Relaxed structures: MgCd3SeTe3

In MgCd3SeTe3, one Se atom in 4 was replaced by S, Cl or Br. All runs used one cell of 32 atoms, in which the atoms and the lattice relaxed.

S substituting for Se in MgCd3SeTe3 (Amm2), 1 in 4, relaxed in r2SCAN:
{"group": "Cmm2", "cell": {"a": 9.083, "b": 18.139, "c": 12.793}, "sites": [["Cd", "4c", 0.25, 0.25, 0.0071], ["Cd", "4d", 0.2428, 0.5, 0.5125], ["Cd", "4e", 0, 0.1203, 0.7455], ["Cd", "4e", 0, 0.1291, 0.2474], ["Cd", "4e", 0, 0.3697, 0.2454], ["Cd", "4e", 0, 0.3839, 0.7411], ["Mg", "4c", 0.25, 0.25, 0.5009], ["Mg", "4d", 0.25, 0.5, 0.0003], ["S", "2b", 0, 0.5, 0.6236], ["Se", "2a", 0, 0, 0.6233], ["Se", "4e", 0, 0.2491, 0.1238], ["Te", "2a", 0, 0, 0.1233], ["Te", "2b", 0, 0.5, 0.1234], ["Te", "4e", 0, 0.2512, 0.6237], ["Te", "8f", 0.2482, 0.3762, 0.8748], ["Te", "8f", 0.2489, 0.3749, 0.3779]]}

S substituting for Se in MgCd3SeTe3 (Amm2), 1 in 4, relaxed in PBEsol:
{"group": "Cmm2", "cell": {"a": 9.006, "b": 17.983, "c": 12.683}, "sites": [["Cd", "4c", 0.25, 0.25, 0.007], ["Cd", "4d", 0.2426, 0.5, 0.5125], ["Cd", "4e", 0, 0.1202, 0.7456], ["Cd", "4e", 0, 0.1292, 0.2476], ["Cd", "4e", 0, 0.3695, 0.2454], ["Cd", "4e", 0, 0.3841, 0.741], ["Mg", "4c", 0.25, 0.25, 0.5009], ["Mg", "4d", 0.25, 0, 0.0003], ["S", "2b", 0, 0.5, 0.6235], ["Se", "2a", 0, 0, 0.6231], ["Se", "4e", 0, 0.249, 0.1237], ["Te", "2a", 0, 0, 0.1245], ["Te", "2b", 0, 0.5, 0.1245], ["Te", "4e", 0, 0.2512, 0.6249], ["Te", "8f", 0.2481, 0.3757, 0.8742], ["Te", "8f", 0.2488, 0.3755, 0.3774]]}

S substituting for Se in MgCd3SeTe3 (Amm2), 1 in 4, relaxed in r2SCAN+D3(BJ):
{"group": "Cmm2", "cell": {"a": 9.03, "b": 18.033, "c": 12.713}, "sites": [["Cd", "4c", 0.25, 0.25, 0.0071], ["Cd", "4d", 0.2428, 0.5, 0.5126], ["Cd", "4e", 0, 0.1203, 0.7455], ["Cd", "4e", 0, 0.1291, 0.2475], ["Cd", "4e", 0, 0.3696, 0.2453], ["Cd", "4e", 0, 0.3839, 0.741], ["Mg", "4c", 0.25, 0.25, 0.501], ["Mg", "4d", 0.25, 0.5, 0.0004], ["S", "2b", 0, 0.5, 0.6234], ["Se", "2a", 0, 0, 0.623], ["Se", "4e", 0, 0.249, 0.1236], ["Te", "2a", 0, 0, 0.1232], ["Te", "2b", 0, 0.5, 0.1234], ["Te", "4e", 0, 0.2512, 0.6237], ["Te", "8f", 0.2482, 0.3762, 0.8749], ["Te", "8f", 0.2488, 0.375, 0.378]]}

Cl substituting for Se in MgCd3SeTe3 (Amm2), 1 in 4, relaxed in r2SCAN:
{"group": "Cmm2", "cell": {"a": 9.19, "b": 18.218, "c": 12.86}, "sites": [["Cd", "4c", 0.25, 0.25, 0.0121], ["Cd", "4d", 0.2375, 0, 0.5057], ["Cd", "4e", 0, 0.1217, 0.7446], ["Cd", "4e", 0, 0.1302, 0.2457], ["Cd", "4e", 0, 0.37, 0.2433], ["Cd", "4e", 0, 0.3733, 0.7536], ["Cl", "2b", 0, 0.5, 0.6304], ["Mg", "4c", 0.25, 0.25, 0.4981], ["Mg", "4d", 0.2493, 0, 0.0007], ["Se", "2a", 0, 0, 0.627], ["Se", "4e", 0, 0.2497, 0.1235], ["Te", "2a", 0, 0, 0.123], ["Te", "2b", 0, 0.5, 0.1211], ["Te", "4e", 0, 0.2508, 0.6199], ["Te", "8f", 0.2478, 0.1245, 0.8759], ["Te", "8f", 0.2484, 0.3746, 0.3751]]}

Cl substituting for Se in MgCd3SeTe3 (Amm2), 1 in 4, relaxed in PBEsol:
{"group": "Cmm2", "cell": {"a": 9.113, "b": 18.06, "c": 12.743}, "sites": [["Cd", "4c", 0.25, 0.25, 0.0116], ["Cd", "4d", 0.238, 0, 0.506], ["Cd", "4e", 0, 0.1217, 0.7446], ["Cd", "4e", 0, 0.1303, 0.2462], ["Cd", "4e", 0, 0.3698, 0.2432], ["Cd", "4e", 0, 0.3736, 0.7536], ["Cl", "2b", 0, 0.5, 0.6303], ["Mg", "4c", 0.25, 0.25, 0.4978], ["Mg", "4d", 0.2491, 0, 0.001], ["Se", "2a", 0, 0, 0.627], ["Se", "4e", 0, 0.2496, 0.1232], ["Te", "2a", 0, 0, 0.1245], ["Te", "2b", 0, 0.5, 0.1223], ["Te", "4e", 0, 0.2508, 0.6208], ["Te", "8f", 0.2475, 0.125, 0.8756], ["Te", "8f", 0.2482, 0.3752, 0.3744]]}

Cl substituting for Se in MgCd3SeTe3 (Amm2), 1 in 4, relaxed in r2SCAN+D3(BJ):
{"group": "Cmm2", "cell": {"a": 9.137, "b": 18.099, "c": 12.769}, "sites": [["Cd", "4c", 0.25, 0.25, 0.0117], ["Cd", "4d", 0.2403, 0, 0.508], ["Cd", "4e", 0, 0.1218, 0.7441], ["Cd", "4e", 0, 0.1301, 0.2461], ["Cd", "4e", 0, 0.37, 0.2434], ["Cd", "4e", 0, 0.3731, 0.7534], ["Cl", "2b", 0, 0.5, 0.6314], ["Mg", "4c", 0.25, 0.25, 0.4973], ["Mg", "4d", 0.2492, 0, 0.0009], ["Se", "2a", 0, 0, 0.6268], ["Se", "4e", 0, 0.2497, 0.123], ["Te", "2a", 0, 0, 0.1229], ["Te", "2b", 0, 0.5, 0.1209], ["Te", "4e", 0, 0.2508, 0.6192], ["Te", "8f", 0.2475, 0.1245, 0.8759], ["Te", "8f", 0.2483, 0.375, 0.3751]]}

Br substituting for Se in MgCd3SeTe3 (Amm2), 1 in 4, relaxed in r2SCAN:
{"group": "Cmm2", "cell": {"a": 9.207, "b": 18.267, "c": 12.897}, "sites": [["Br", "2b", 0, 0.5, 0.6274], ["Cd", "4c", 0.25, 0.25, 0.0136], ["Cd", "4d", 0.2306, 0, 0.5006], ["Cd", "4e", 0, 0.1213, 0.7447], ["Cd", "4e", 0, 0.1306, 0.2441], ["Cd", "4e", 0, 0.3692, 0.7582], ["Cd", "4e", 0, 0.3703, 0.2434], ["Mg", "4c", 0.25, 0.25, 0.4985], ["Mg", "4d", 0.2495, 0, 0.0009], ["Se", "2a", 0, 0, 0.6269], ["Se", "4e", 0, 0.2503, 0.1239], ["Te", "2a", 0, 0, 0.1229], ["Te", "2b", 0, 0.5, 0.1213], ["Te", "4e", 0, 0.2499, 0.6201], ["Te", "8f", 0.2463, 0.1249, 0.8774], ["Te", "8f", 0.2494, 0.3738, 0.374]]}

Br substituting for Se in MgCd3SeTe3 (Amm2), 1 in 4, relaxed in PBEsol:
{"group": "Cmm2", "cell": {"a": 9.129, "b": 18.1, "c": 12.781}, "sites": [["Br", "2b", 0, 0.5, 0.6278], ["Cd", "4c", 0.25, 0.25, 0.013], ["Cd", "4d", 0.2322, 0, 0.5018], ["Cd", "4e", 0, 0.1214, 0.7446], ["Cd", "4e", 0, 0.1307, 0.2445], ["Cd", "4e", 0, 0.3697, 0.758], ["Cd", "4e", 0, 0.3702, 0.2435], ["Mg", "4c", 0.25, 0.25, 0.4979], ["Mg", "4d", 0.2494, 0, 0.0011], ["Se", "2a", 0, 0, 0.6269], ["Se", "4e", 0, 0.2503, 0.1235], ["Te", "2a", 0, 0, 0.1242], ["Te", "2b", 0, 0.5, 0.1225], ["Te", "4e", 0, 0.2499, 0.6209], ["Te", "8f", 0.246, 0.1254, 0.8769], ["Te", "8f", 0.2493, 0.3745, 0.3733]]}

Br substituting for Se in MgCd3SeTe3 (Amm2), 1 in 4, relaxed in r2SCAN+D3(BJ):
{"group": "Cmm2", "cell": {"a": 9.155, "b": 18.148, "c": 12.81}, "sites": [["Br", "2b", 0, 0.5, 0.6276], ["Cd", "4c", 0.25, 0.25, 0.0136], ["Cd", "4d", 0.2321, 0, 0.502], ["Cd", "4e", 0, 0.1216, 0.7445], ["Cd", "4e", 0, 0.1306, 0.2444], ["Cd", "4e", 0, 0.3695, 0.7579], ["Cd", "4e", 0, 0.3704, 0.2433], ["Mg", "4c", 0.25, 0.25, 0.4981], ["Mg", "4d", 0.2493, 0, 0.0009], ["Se", "2a", 0, 0, 0.6271], ["Se", "4e", 0, 0.2503, 0.1237], ["Te", "2a", 0, 0, 0.1229], ["Te", "2b", 0, 0.5, 0.1209], ["Te", "4e", 0, 0.2501, 0.6196], ["Te", "8f", 0.2462, 0.1249, 0.8773], ["Te", "8f", 0.2492, 0.374, 0.374]]}
